Gd2AuP2As (Pnma)

The starting structure is that of Ce2AuP3 (Pnma), with Ce replaced by Gd, and the P on one of its sites replaced by As.

Method
VASP relaxed the atoms and the lattice in PBE+U, with PBE PAW potentials (P, As, Gd, Au), a 520 eV cutoff, Gaussian smearing of 0.1 eV, U = 6 eV on Gd f and 4×7×2 k-points along the computed cell's own vectors. The spins are collinear and spin–orbit coupling is left out, so no moment has an orbital part. An atom's moment is the part within a sphere round it, so the atoms' moments needn't add up to the cell's. In a test, a search of spin orders like the one below ended with antiparallel spins for three in four known antiferromagnets, and with parallel ones for seven in eight ferromagnets.

Computing times, on virtual CPUs of a shared server
Method | k-points | Work | Runs | Total CPU time
PBE+U (VASP) | 4×7×2 | 1 cell of 24 atoms, relaxed | 8 | 52 h
A total includes any relaxation, mostly from another method's geometry, and further runs for band edges, spin states, other properties or references, whose cells and meshes can differ.

The PBE+U formation energy is against the pure elements, each relaxed by the same method, and has no fitted corrections. In a test on known compounds, such values lay typically 0.05 eV per atom from measured enthalpies, and over 0.18 in one case of ten. It doesn't show whether the crystal is stable against other compounds.

Results
Net spin moment of the 24-atom cell: PBE+U gives 0.00 μB
Formation energy: PBE+U gives −0.964 eV/atom
Volume: PBE+U gives 21.68 Å³ per atom

In PBE+U the state given has antiparallel spins that cancel, and no gap or one of under 0.1 eV. Its spins started with sizes of 7 μB on Gd. The crystal was first relaxed from a start with parallel spins, and two other patterns of signs were then tried at that geometry. The lower lay 2 meV per atom of Gd below the first state, so it was relaxed in its turn and is the one given. The first had parallel spins, with a net moment of 56.14 μB for this cell. So small a difference leaves the true order open. The relaxation kept the symmetry of the atoms and their starting spins. Any distortions of under 0.02 Å were then averaged out.

Structure
The crystal is orthorhombic (Pnma). Its 24-atom cell in extended XYZ format, in Å:
24
Lattice="7.7109 0 0 0 4.1258 0 0 0 16.3548" pbc="T T T"
P 6.776 1.031 9.63
P 1.548 1.031 3.454
P 4.79 3.094 1.452
P 6.162 3.094 12.901
P 2.307 3.094 11.631
P 2.921 1.031 14.903
P 0.935 3.094 6.725
P 5.404 1.031 4.723
As 0.316 1.031 1.43
As 3.539 3.094 9.607
As 7.395 3.094 14.925
As 4.172 1.031 6.748
Gd 5.522 1.031 15.997
Gd 3.109 3.094 4.867
Gd 6.044 3.094 7.82
Gd 6.965 3.094 3.311
Gd 0.746 1.031 13.044
Gd 4.601 1.031 11.488
Gd 2.189 3.094 0.358
Gd 1.667 1.031 8.535
Au 3.857 1.031 2.471
Au 3.854 3.094 13.884
Au 0.002 1.031 5.707
Au 7.709 3.094 10.648

Spin moments in μB, in the same order of atoms:
PBE+U: 0.00 −0.01 0.00 0.01 −0.01 0.00 0.00 0.01 0.04 0.04 −0.04 −0.04 6.88 6.89 6.88 −6.89 6.89 −6.89 −6.88 −6.88 −0.01 0.01 0.01 −0.01